Relaxed structures: Co2FeSi

In Co2FeSi, one Si atom in 8 was replaced by Ge or Sb. All runs used one cell of 32 atoms, in which the atoms and the lattice relaxed.

Ge substituting for Si in Co2FeSi (Fm-3m), 1 in 8, spin-polarized, relaxed in r2SCAN (our DFT code):
{"group": "Fm-3m", "cell": {"a": 11.227}, "sites": [["Co", "32f", 0.1249, 0.1249, 0.1249], ["Co", "32f", 0.1265, 0.1265, 0.3735], ["Fe", "8c", 0.25, 0.25, 0.25], ["Fe", "24e", 0, 0, 0.2493], ["Ge", "4b", 0, 0, 0.5], ["Si", "4a", 0, 0, 0], ["Si", "24d", 0, 0.25, 0.25]]}

Ge substituting for Si in Co2FeSi (Fm-3m), 1 in 8, spin-polarized, relaxed in PBEsol (Quantum ESPRESSO):
{"group": "Fm-3m", "cell": {"a": 11.127}, "sites": [["Co", "32f", 0.1248, 0.1248, 0.1248], ["Co", "32f", 0.1265, 0.1265, 0.3735], ["Fe", "8c", 0.25, 0.25, 0.25], ["Fe", "24e", 0, 0, 0.2492], ["Ge", "4b", 0, 0, 0.5], ["Si", "4a", 0, 0, 0], ["Si", "24d", 0, 0.25, 0.25]]}

Ge substituting for Si in Co2FeSi (Fm-3m), 1 in 8, spin-polarized, relaxed in optPBE-vdW (VASP):
{"group": "Fm-3m", "cell": {"a": 11.302}, "sites": [["Co", "32f", 0.1248, 0.1248, 0.1248], ["Co", "32f", 0.1267, 0.1267, 0.3733], ["Fe", "8c", 0.25, 0.25, 0.25], ["Fe", "24e", 0, 0, 0.2494], ["Ge", "4b", 0, 0, 0.5], ["Si", "4a", 0, 0, 0], ["Si", "24d", 0, 0.25, 0.25]]}

Sb substituting for Si in Co2FeSi (Fm-3m), 1 in 8, spin-polarized, relaxed in r2SCAN (our DFT code):
{"group": "Fm-3m", "cell": {"a": 11.309}, "sites": [["Co", "32f", 0.1248, 0.1248, 0.1248], ["Co", "32f", 0.1289, 0.1289, 0.3711], ["Fe", "8c", 0.25, 0.25, 0.25], ["Fe", "24e", 0, 0, 0.2466], ["Sb", "4b", 0, 0, 0.5], ["Si", "4a", 0, 0, 0], ["Si", "24d", 0, 0.25, 0.25]]}

Sb substituting for Si in Co2FeSi (Fm-3m), 1 in 8, spin-polarized, relaxed in PBEsol (Quantum ESPRESSO):
{"group": "Fm-3m", "cell": {"a": 11.194}, "sites": [["Co", "32f", 0.1247, 0.1247, 0.1247], ["Co", "32f", 0.1298, 0.1298, 0.3702], ["Fe", "8c", 0.25, 0.25, 0.25], ["Fe", "24e", 0, 0, 0.2469], ["Sb", "4b", 0, 0, 0.5], ["Si", "4a", 0, 0, 0], ["Si", "24d", 0, 0.25, 0.25]]}

Sb substituting for Si in Co2FeSi (Fm-3m), 1 in 8, spin-polarized, relaxed in optPBE-vdW (VASP):
{"group": "Fm-3m", "cell": {"a": 11.375}, "sites": [["Co", "32f", 0.1248, 0.1248, 0.1248], ["Co", "32f", 0.1299, 0.1299, 0.3701], ["Fe", "8c", 0.25, 0.25, 0.25], ["Fe", "24e", 0, 0, 0.2466], ["Sb", "4b", 0, 0, 0.5], ["Si", "4a", 0, 0, 0], ["Si", "24d", 0, 0.25, 0.25]]}
